Crystal record: Pb2Mg3S5 (R3m)

This crystal was built from Pb2Cd3S5 (R3m; itself made from CdS by substitution) by replacing Cd by Mg.

VASP relaxed the cell in r2SCAN, with PBE PAW potentials (Mg, S, Pb_d), a 500 eV cutoff, Gaussian smearing of 0.1 eV. A copy was also relaxed with PBEsol (VASP) and the machine-learned potential MACE-MPA-0.

Computing times, on virtual CPUs of a shared Intel Xeon server
Method | k-points | One run
r2SCAN (VASP) | 9×9×9 | 3.6 min on 16 CPUs
PBEsol (VASP) | 9×9×9 | 3.7 min on 4 CPUs
MACE-MPA-0 | n/a | under 1 s on 1 CPU
One run is the wall time to compute the 10-atom cell from scratch, at fixed geometry with those k-points, plus any analysis of its bands, orbitals and charges, which differs between methods.

A machine-learned potential finds that this structure, once disturbed, distorts and gains at least 48 meV per atom. Spin-orbit coupling is left out of the properties listed below, though the crystal holds Pb. The formation energy's elemental references include the S8 molecule.

The crystal is trigonal (R3m). Its primitive cell in extended XYZ format, in Å:
10
Lattice="4.0706 0 0 -2.0353 -3.5253 0 0 2.3502 -18.7656" pbc="T T T"
S 2.035 -1.175 -16.251
S 2.035 1.175 -11.675
S 0 0 -8.449
S 2.035 -1.175 -5.275
S 0 -2.35 -0.698
Mg 2.035 -1.175 -18.761
Mg 0 0 -10.961
Mg 2.035 -1.175 -7.791
Pb 2.035 1.175 -14.817
Pb 0 -2.35 -3.841

At 0 K, MACE-MPA-0 finds a vibration that is very soft or unstable.

Property | Method and value
Band gap (eV) | r2SCAN gives 1.58, PBEsol gives 1.31
Formation energy (eV/atom) | r2SCAN gives −1.129, PBEsol gives −0.929, MACE-MPA-0 gives −0.960
Volume per atom (Å³) | r2SCAN gives 26.93, PBEsol gives 26.60, MACE-MPA-0 gives 27.80
Harmonic-mean electron mass (m_e) | r2SCAN gives 0.790, PBEsol gives 0.696

In r2SCAN the gap is indirect; the valence edge is mainly S p; the conduction edge is mainly Pb p and S p.